Relaxed structures: VB2

The amount of W in VB2 was varied, by putting it in place of one V atom in cells of 24 and 12 atoms. In each cell the atoms and the lattice relaxed.

W substituting for V in VB2 (P6/mmm), 12.5% W, relaxed in r2SCAN (VASP):
{"group": "P6/mmm", "cell": {"a": 6.0, "c": 6.087}, "sites": [["B", "4h", "1/3", "2/3", 0.2501], ["B", "12o", 0.1679, 0.3358, 0.2542], ["V", "1b", 0, 0, 0.5], ["V", "3f", 0, 0.5, 0], ["V", "3g", 0, 0.5, 0.5], ["W", "1a", 0, 0, 0]]}

W substituting for V in VB2 (P6/mmm), 12.5% W, relaxed in PBEsol (Quantum ESPRESSO):
{"group": "P6/mmm", "cell": {"a": 5.986, "c": 6.033}, "sites": [["B", "4h", "1/3", "2/3", 0.2501], ["B", "12o", 0.1679, 0.3359, 0.2545], ["V", "1b", 0, 0, 0.5], ["V", "3f", 0, 0.5, 0], ["V", "3g", 0, 0.5, 0.5], ["W", "1a", 0, 0, 0]]}

W substituting for V in VB2 (P6/mmm), 25% W, relaxed in r2SCAN (VASP):
{"group": "Fmmm", "cell": {"a": 6.025, "b": 6.14, "c": 10.437}, "sites": [["B", "16j", 0.25, 0.25, 0.0847], ["B", "16m", 0, 0.2458, 0.3321], ["V", "4b", 0, 0, 0.5], ["V", "8d", 0.25, 0, 0.25], ["W", "4a", 0, 0, 0]]}

W substituting for V in VB2 (P6/mmm), 25% W, relaxed in PBEsol (Quantum ESPRESSO):
{"group": "Fmmm", "cell": {"a": 6.012, "b": 6.09, "c": 10.412}, "sites": [["B", "16j", 0.25, 0.25, 0.0847], ["B", "16m", 0, 0.2456, 0.3321], ["V", "4b", 0, 0, 0.5], ["V", "8d", 0.25, 0, 0.25], ["W", "4a", 0, 0, 0]]}

W substituting for V in VB2 (P6/mmm), 25% W, relaxed in LAK (VASP):
{"group": "Fmmm", "cell": {"a": 6.035, "b": 6.194, "c": 10.46}, "sites": [["B", "16j", 0.25, 0.25, 0.0846], ["B", "16m", 0, 0.246, 0.3323], ["V", "4b", 0, 0, 0.5], ["V", "8d", 0.25, 0, 0.25], ["W", "4a", 0, 0, 0]]}
